Crystal record: TiPdGe (P63mc)

The starting structure is a calculated one from the Open Quantum Materials Database.

VASP relaxed the cell in r2SCAN, with PBE PAW potentials (Ti_sv, Ge_d, Pd), a 500 eV cutoff, Gaussian smearing of 0.1 eV. A copy was also relaxed with PBEsol (GPAW).

Computing times, on virtual CPUs of a shared Intel Xeon server
Method | k-points | One run
r2SCAN (VASP) | 11×11×6 | not given
r2SCAN (GPAW) | 11×11×6 | 2.7 min on 8 CPUs
PBEsol (GPAW) | 11×11×6 | 2.3 min on 2 CPUs
v2-sregTM (VASP) | 11×11×6 | not given
One run is the wall time to compute the 6-atom cell from scratch, at fixed geometry with those k-points, plus any analysis of its bands, orbitals and charges, which differs between methods.

The density of states is a broadened average over interpolated bands, and can be 20% or more from the value at the Fermi level itself.

The crystal is hexagonal (P63mc). Its primitive cell in extended XYZ format, in Å:
6
Lattice="4.1897 0 0 -2.0949 3.6284 0 0 0 6.3127" pbc="T T T"
Ti 0 0 0.013
Ti 0 0 3.169
Ge 0 2.419 4.919
Ge 2.095 1.209 1.762
Pd 0 2.419 1.14
Pd 2.095 1.209 4.297

Property | r2SCAN | PBEsol
Formation energy (eV/atom) | −0.667 | −0.697
Volume per atom (Å³) | 15.99 | 15.57
Bulk modulus (GPa) | n/a | 150
Density of states at E_F (states/eV per atom) | 0.36 | 0.40
Shear modulus (GPa) | n/a | 58
Debye temperature from elasticity (K) | n/a | 359
Highest phonon at Γ (cm⁻¹) | n/a | 258

It has no band gap in r2SCAN, and the states at the Fermi level are mainly Ti d and Pd d. The machine-learned potential MACE-MPA-0 has no result, as it relaxes the parent to another structure.

A sample of this composition has been made, with a cell that fits P-62m (Demchyna et al., 2006).

At 0 K, PBEsol finds no imaginary vibration at the zone centre.